Computed properties of Ag2Cu3 (C2/m)

This crystal was modelled from Pd2Cu3 (C2/m) by replacing Pd by Ag.

We optimised the atoms and lattice with plane-wave r2SCAN, keeping the symmetry. For comparison we relaxed it with the hybrid HSE06.

Computing times, on virtual CPUs of a shared AMD EPYC server
Method | k-points | One run
r2SCAN | 11×11×9 | 1.7 min on 1 CPU
r2SCAN+rVV10 | 11×11×9 | 51 s on 1 CPU
HSE06 | 9×9×7 | 43 s on 6 CPUs
One run is the wall time to compute the 5-atom cell from scratch, at fixed geometry with those k-points, plus any analysis of its bands, orbitals and charges, which differs between methods.

The plasma energy is the unscreened one, from the bands' slopes on the Fermi surface, which was sampled on a fine grid of its own, and not on the k-mesh. It is not the plasmon's energy, which is shifted by transitions between bands. Among metals that have been measured, Drude fits to optical data mostly come within 10% of such values for simple and noble metals. They are up to about 40% lower for transition metals and their compounds, and lower still for strongly correlated ones. The mean over directions is a root mean square. The resistivity is only the part that phonons cause in a perfect, ordered crystal, by the Boltzmann equation with harmonic phonons and no thermal expansion. In tests, half of 74 compounds measured 1.1 to 2 times r2SCAN's value, or 1.2 to 2.1 times PBEsol's, in part from their defects. A quarter measured more, carbides often several times as much, and a few about a third less than was computed. The mean over directions is the inverse of the mean conductivity, and is near a polycrystal's value. HSE06 tends to make a metal's bands too wide and its moments too large, so a GGA is often nearer to measurement.

The crystal is monoclinic (C2/m). Its primitive cell in POSCAR format:
Ag2Cu3
1.0
4.2769 -1.8977 -0.0032
4.2769 1.8977 -0.0032
-4.2116 0 4.2697
Cu Ag
3 2
Direct
0 0 0
0.2016 0.2016 0.5911
0.7984 0.7984 0.4089
0.4063 0.4063 0.2004
0.5937 0.5937 0.7996

Method | Formation energy (eV/atom) | Volume per atom (Å³) | Resistivity from phonons at 300 K (mean over directions), in μΩ cm | Drude plasma energy (mean over directions), in eV
r2SCAN | 0.122 | 13.85 | 2.29 | 8.96
HSE06 | 0.084 | 14.38 | n/a | n/a

It has no band gap in r2SCAN. It has none in HSE06 either.

At 0 K, r2SCAN finds no imaginary vibration in a supercell of 160 atoms. In r2SCAN it is unstable against its elements.